Relaxed structures: GeO2

Biaxial strain was applied to GeO2 in the (001) plane. Positive strain is tensile. The atoms and the rest of the lattice relaxed, so that the only stress is the imposed one.

GeO2 (P42/mnm), relaxed in LDA (Quantum ESPRESSO):
{"group": "P4_2/mnm", "cell": {"a": 4.372, "c": 2.863}, "sites": [["Ge", "2a", 0, 0, 0], ["O", "4f", 0.1942, 0.8058, 0.5]]}

GeO2 (P42/mnm), -0.8% biaxial strain in the (001) plane, relaxed in LDA (Quantum ESPRESSO):
{"group": "P4_2/mnm", "cell": {"a": 4.337, "c": 2.878}, "sites": [["Ge", "2a", 0, 0, 0], ["O", "4f", 0.1946, 0.8054, 0.5]]}

GeO2 (P42/mnm), +0.8% biaxial strain in the (001) plane, relaxed in LDA (Quantum ESPRESSO):
{"group": "P4_2/mnm", "cell": {"a": 4.407, "c": 2.849}, "sites": [["Ge", "2a", 0, 0, 0], ["O", "4f", 0.1937, 0.8063, 0.5]]}

GeO2 (P42/mnm), +1.6% biaxial strain in the (001) plane, relaxed in LDA (Quantum ESPRESSO):
{"group": "P4_2/mnm", "cell": {"a": 4.442, "c": 2.836}, "sites": [["Ge", "2a", 0, 0, 0], ["O", "4f", 0.193, 0.807, 0.5]]}

GeO2 (P42/mnm), +1.6% biaxial strain in the (001) plane, other dimensions held, relaxed in LDA (Quantum ESPRESSO):
{"group": "P4_2/mnm", "cell": {"a": 4.442, "c": 2.863}, "sites": [["Ge", "2a", 0, 0, 0], ["O", "4f", 0.1929, 0.8071, 0.5]]}
